Relaxed structures: C3H12AlN

Biaxial strain was applied to C3H12AlN in the (11-20) plane. Positive strain is tensile. The atoms and the rest of the lattice relaxed, so that the only stress is the imposed one.

C3H12AlN (R3m), relaxed in rVV10 (VASP):
{"group": "R3m", "cell": {"a": 9.035, "c": 6.491}, "sites": [["Al", "3a", 0, 0, 0.1916], ["C", "9b", 0.1795, 0.0898, 0.803], ["H", "9b", 0.1, 0.2001, 0.247], ["H", "9b", 0.1805, 0.0902, 0.6336], ["H", "18c", 0.1111, 0.4207, 0.525], ["N", "3a", 0, 0, 0.8809]]}

C3H12AlN (R3m), relaxed in LDA (our DFT code):
{"group": "R3m", "cell": {"a": 8.891, "c": 6.261}, "sites": [["Al", "3a", 0, 0, 0.1956], ["C", "9b", 0.1788, 0.0894, 0.8023], ["H", "9b", 0.102, 0.2041, 0.2527], ["H", "9b", 0.1803, 0.0902, 0.6254], ["H", "18c", 0.1084, 0.4193, 0.5261], ["N", "3a", 0, 0, 0.8802]]}

C3H12AlN (R3m), +1.2% biaxial strain in the (11-20) plane, relaxed in HSE06+D3 (VASP):
{"group": "Cm", "cell": {"a": 6.945, "b": 9.046, "c": 5.794, "beta": 118.01}, "sites": [["Al", "2a", 0.316, 0.5, 0.8235], ["C", "2a", 0.2776, 0, 0.0154], ["C", "4b", 0.1537, 0.1329, 0.2808], ["H", "2a", 0.1692, 0.5, 0.9696], ["H", "2a", 0.4446, 0, 0.1754], ["H", "4b", 0.0373, 0.1333, 0.3574], ["H", "4b", 0.1301, 0.2317, 0.1627], ["H", "4b", 0.2537, 0.0983, 0.8961], ["H", "4b", 0.3058, 0.3507, 0.6698], ["H", "4b", 0.3189, 0.1343, 0.4448], ["N", "2a", 0.1204, 0, 0.1193]]}

C3H12AlN (R3m), +1.2% biaxial strain in the (11-20) plane, relaxed in rVV10 (VASP):
{"group": "Cm", "cell": {"a": 6.86, "b": 8.902, "c": 5.714, "beta": 117.72}, "sites": [["Al", "2a", 0.3091, 0.5, 0.8175], ["C", "2a", 0.2813, 0, 0.0119], ["C", "4b", 0.1546, 0.1365, 0.2847], ["H", "2a", 0.1617, 0.5, 0.9691], ["H", "2a", 0.4502, 0, 0.1756], ["H", "4b", 0.0366, 0.1368, 0.3641], ["H", "4b", 0.1314, 0.2377, 0.1649], ["H", "4b", 0.2576, 0.1007, 0.891], ["H", "4b", 0.2999, 0.3475, 0.6624], ["H", "4b", 0.3226, 0.1368, 0.4504], ["N", "2a", 0.1192, 0, 0.1178]]}

C3H12AlN (R3m), +1.2% biaxial strain in the (11-20) plane, relaxed in r2SCAN+D3(BJ) (our DFT code):
{"group": "Cm", "cell": {"a": 6.916, "b": 9.025, "c": 5.777, "beta": 118.28}, "sites": [["Al", "2a", 0.3128, 0.5, 0.8208], ["C", "2a", 0.2787, 0, 0.0152], ["C", "4b", 0.1546, 0.1335, 0.282], ["H", "2a", 0.1658, 0.5, 0.9676], ["H", "2a", 0.4461, 0, 0.1782], ["H", "4b", 0.0384, 0.1338, 0.3595], ["H", "4b", 0.1308, 0.2325, 0.1636], ["H", "4b", 0.2548, 0.0987, 0.896], ["H", "4b", 0.3021, 0.3503, 0.6664], ["H", "4b", 0.3215, 0.1336, 0.446], ["N", "2a", 0.1189, 0, 0.1178]]}

C3H12AlN (R3m), +1.2% biaxial strain in the (11-20) plane, relaxed in LDA (our DFT code):
{"group": "Cm", "cell": {"a": 6.696, "b": 8.713, "c": 5.607, "beta": 118.71}, "sites": [["Al", "2a", 0.3035, 0.5, 0.8167], ["C", "2a", 0.2805, 0, 0.0105], ["C", "4b", 0.1569, 0.1367, 0.2846], ["H", "2a", 0.1576, 0.5, 0.9767], ["H", "2a", 0.4574, 0, 0.18], ["H", "4b", 0.0368, 0.1375, 0.3669], ["H", "4b", 0.1318, 0.241, 0.1619], ["H", "4b", 0.2555, 0.1035, 0.8858], ["H", "4b", 0.29, 0.3435, 0.6565], ["H", "4b", 0.3327, 0.1373, 0.4568], ["N", "2a", 0.1202, 0, 0.1178]]}

C3H12AlN (R3m), +2.4% biaxial strain in the (11-20) plane, relaxed in HSE06+D3 (VASP):
{"group": "Cm", "cell": {"a": 7.028, "b": 8.922, "c": 5.863, "beta": 118.01}, "sites": [["Al", "2a", 0.3168, 0.5, 0.8312], ["C", "2a", 0.2727, 0, 0.0111], ["C", "4b", 0.1558, 0.1346, 0.2789], ["H", "2a", 0.1768, 0.5, 0.9823], ["H", "2a", 0.4388, 0, 0.1669], ["H", "4b", 0.0425, 0.1352, 0.3572], ["H", "4b", 0.1316, 0.2349, 0.1623], ["H", "4b", 0.2475, 0.0997, 0.8928], ["H", "4b", 0.3034, 0.3486, 0.678], ["H", "4b", 0.3199, 0.1356, 0.4394], ["N", "2a", 0.1205, 0, 0.1184]]}

C3H12AlN (R3m), +2.4% biaxial strain in the (11-20) plane, relaxed in rVV10 (VASP):
{"group": "Cm", "cell": {"a": 6.941, "b": 8.727, "c": 5.782, "beta": 117.72}, "sites": [["Al", "2a", 0.3069, 0.5, 0.833], ["C", "2a", 0.2716, 0, 0.9994], ["C", "4b", 0.1607, 0.1392, 0.2829], ["H", "2a", 0.1753, 0.5, 0.0001], ["H", "2a", 0.4411, 0, 0.1548], ["H", "4b", 0.0495, 0.1395, 0.3691], ["H", "4b", 0.1343, 0.2426, 0.164], ["H", "4b", 0.244, 0.1029, 0.8789], ["H", "4b", 0.2882, 0.3442, 0.6758], ["H", "4b", 0.3293, 0.1389, 0.441], ["N", "2a", 0.1196, 0, 0.1161]]}

C3H12AlN (R3m), +2.4% biaxial strain in the (11-20) plane, relaxed in r2SCAN+D3(BJ) (our DFT code):
{"group": "Cm", "cell": {"a": 6.998, "b": 8.926, "c": 5.846, "beta": 118.28}, "sites": [["Al", "2a", 0.3141, 0.5, 0.8277], ["C", "2a", 0.2743, 0, 0.0118], ["C", "4b", 0.1562, 0.1349, 0.2801], ["H", "2a", 0.1727, 0.5, 0.978], ["H", "2a", 0.4405, 0, 0.171], ["H", "4b", 0.043, 0.1352, 0.3591], ["H", "4b", 0.1318, 0.2351, 0.1631], ["H", "4b", 0.2493, 0.0998, 0.8937], ["H", "4b", 0.3009, 0.3485, 0.674], ["H", "4b", 0.3219, 0.1348, 0.4406], ["N", "2a", 0.119, 0, 0.1171]]}

C3H12AlN (R3m), +2.4% biaxial strain in the (11-20) plane, relaxed in LDA (our DFT code):
{"group": "Cm", "cell": {"a": 6.775, "b": 8.536, "c": 5.673, "beta": 118.71}, "sites": [["Al", "2a", 0.3018, 0.5, 0.8332], ["C", "2a", 0.2707, 0, 0.9977], ["C", "4b", 0.1628, 0.1394, 0.2823], ["H", "2a", 0.1741, 0.5, 0.0109], ["H", "2a", 0.4481, 0, 0.1585], ["H", "4b", 0.0495, 0.1403, 0.3711], ["H", "4b", 0.1347, 0.2462, 0.1606], ["H", "4b", 0.2418, 0.1059, 0.8736], ["H", "4b", 0.2775, 0.3399, 0.6707], ["H", "4b", 0.3391, 0.1397, 0.4471], ["N", "2a", 0.1208, 0, 0.1156]]}

C3H12AlN (R3m), +3.6% biaxial strain in the (11-20) plane, relaxed in HSE06+D3 (VASP):
{"group": "Cm", "cell": {"a": 7.11, "b": 8.822, "c": 5.931, "beta": 118.01}, "sites": [["Al", "2a", 0.318, 0.5, 0.8389], ["C", "2a", 0.2677, 0, 0.0068], ["C", "4b", 0.1577, 0.1362, 0.2771], ["H", "2a", 0.1845, 0.5, 0.9944], ["H", "2a", 0.4329, 0, 0.1582], ["H", "4b", 0.0478, 0.1368, 0.3574], ["H", "4b", 0.1325, 0.2376, 0.1615], ["H", "4b", 0.241, 0.1009, 0.8894], ["H", "4b", 0.3016, 0.3467, 0.6864], ["H", "4b", 0.3208, 0.137, 0.4336], ["N", "2a", 0.1206, 0, 0.1177]]}

C3H12AlN (R3m), +3.6% biaxial strain in the (11-20) plane, relaxed in rVV10 (VASP):
{"group": "Cm", "cell": {"a": 7.023, "b": 8.641, "c": 5.849, "beta": 117.72}, "sites": [["Al", "2a", 0.3094, 0.5, 0.8376], ["C", "2a", 0.2683, 0, 0.9982], ["C", "4b", 0.1611, 0.1404, 0.2811], ["H", "2a", 0.1801, 0.5, 0.004], ["H", "2a", 0.4364, 0, 0.1507], ["H", "4b", 0.0517, 0.1408, 0.3669], ["H", "4b", 0.1351, 0.245, 0.1638], ["H", "4b", 0.2402, 0.104, 0.879], ["H", "4b", 0.2903, 0.3426, 0.6821], ["H", "4b", 0.328, 0.1398, 0.4371], ["N", "2a", 0.1196, 0, 0.1158]]}

C3H12AlN (R3m), +3.6% biaxial strain in the (11-20) plane, relaxed in r2SCAN+D3(BJ) (our DFT code):
{"group": "Cm", "cell": {"a": 7.08, "b": 8.831, "c": 5.914, "beta": 118.28}, "sites": [["Al", "2a", 0.3157, 0.5, 0.8341], ["C", "2a", 0.2701, 0, 0.009], ["C", "4b", 0.1575, 0.1363, 0.2783], ["H", "2a", 0.1794, 0.5, 0.9872], ["H", "2a", 0.4353, 0, 0.1645], ["H", "4b", 0.0471, 0.1367, 0.3583], ["H", "4b", 0.1327, 0.2377, 0.1625], ["H", "4b", 0.2442, 0.1009, 0.8919], ["H", "4b", 0.3003, 0.3468, 0.6812], ["H", "4b", 0.3219, 0.1359, 0.4356], ["N", "2a", 0.119, 0, 0.1165]]}

C3H12AlN (R3m), +3.6% biaxial strain in the (11-20) plane, relaxed in LDA (our DFT code):
{"group": "Cm", "cell": {"a": 6.855, "b": 8.435, "c": 5.74, "beta": 118.71}, "sites": [["Al", "2a", 0.3025, 0.5, 0.8445], ["C", "2a", 0.2632, 0, 0.99], ["C", "4b", 0.1664, 0.1411, 0.2806], ["H", "2a", 0.1847, 0.5, 0.0296], ["H", "2a", 0.4404, 0, 0.1439], ["H", "4b", 0.0579, 0.1421, 0.373], ["H", "4b", 0.1367, 0.2493, 0.16], ["H", "4b", 0.2316, 0.1073, 0.8667], ["H", "4b", 0.2727, 0.338, 0.6816], ["H", "4b", 0.3421, 0.1409, 0.44], ["N", "2a", 0.1211, 0, 0.1148]]}

C3H12AlN (R3m), +3.6% biaxial strain in the (11-20) plane, other dimensions held, relaxed in HSE06+D3 (VASP):
{"group": "Cm", "cell": {"a": 7.11, "b": 9.166, "c": 5.931, "beta": 118.01}, "sites": [["Al", "2a", 0.3201, 0.5, 0.8329], ["C", "2a", 0.2716, 0, 0.0133], ["C", "4b", 0.1548, 0.1314, 0.2772], ["H", "2a", 0.1807, 0.5, 0.9813], ["H", "2a", 0.4358, 0, 0.1674], ["H", "4b", 0.0426, 0.1318, 0.3543], ["H", "4b", 0.1303, 0.2288, 0.1612], ["H", "4b", 0.2465, 0.0971, 0.8963], ["H", "4b", 0.3077, 0.3523, 0.6815], ["H", "4b", 0.3171, 0.133, 0.4359], ["N", "2a", 0.1206, 0, 0.119]]}

C3H12AlN (R3m), +3.6% biaxial strain in the (11-20) plane, other dimensions held, relaxed in rVV10 (VASP):
{"group": "Cm", "cell": {"a": 7.023, "b": 9.031, "c": 5.849, "beta": 117.72}, "sites": [["Al", "2a", 0.3143, 0.5, 0.8242], ["C", "2a", 0.277, 0, 0.0128], ["C", "4b", 0.1544, 0.1348, 0.2812], ["H", "2a", 0.1708, 0.5, 0.9738], ["H", "2a", 0.4426, 0, 0.1717], ["H", "4b", 0.0393, 0.1351, 0.3589], ["H", "4b", 0.1312, 0.2344, 0.1637], ["H", "4b", 0.253, 0.0993, 0.8944], ["H", "4b", 0.3046, 0.3493, 0.672], ["H", "4b", 0.3187, 0.1353, 0.4429], ["N", "2a", 0.1195, 0, 0.1181]]}

C3H12AlN (R3m), +3.6% biaxial strain in the (11-20) plane, other dimensions held, relaxed in r2SCAN+D3(BJ) (our DFT code):
{"group": "Cm", "cell": {"a": 7.08, "b": 9.147, "c": 5.914, "beta": 118.28}, "sites": [["Al", "2a", 0.3173, 0.5, 0.8291], ["C", "2a", 0.2732, 0, 0.0143], ["C", "4b", 0.1552, 0.1319, 0.2784], ["H", "2a", 0.1764, 0.5, 0.9765], ["H", "2a", 0.4375, 0, 0.1718], ["H", "4b", 0.0428, 0.1322, 0.3557], ["H", "4b", 0.131, 0.2295, 0.1623], ["H", "4b", 0.2485, 0.0974, 0.8974], ["H", "4b", 0.3052, 0.3519, 0.6773], ["H", "4b", 0.3189, 0.1321, 0.4375], ["N", "2a", 0.1191, 0, 0.1176]]}

C3H12AlN (R3m), +3.6% biaxial strain in the (11-20) plane, other dimensions held, relaxed in LDA (our DFT code):
{"group": "Cm", "cell": {"a": 6.855, "b": 8.888, "c": 5.74, "beta": 118.71}, "sites": [["Al", "2a", 0.3086, 0.5, 0.8253], ["C", "2a", 0.275, 0, 0.0098], ["C", "4b", 0.1576, 0.1343, 0.2812], ["H", "2a", 0.1681, 0.5, 0.985], ["H", "2a", 0.4489, 0, 0.1731], ["H", "4b", 0.0412, 0.1352, 0.3629], ["H", "4b", 0.1316, 0.2364, 0.1604], ["H", "4b", 0.2489, 0.1014, 0.8874], ["H", "4b", 0.2934, 0.3461, 0.6674], ["H", "4b", 0.3299, 0.1354, 0.4484], ["N", "2a", 0.1207, 0, 0.1182]]}
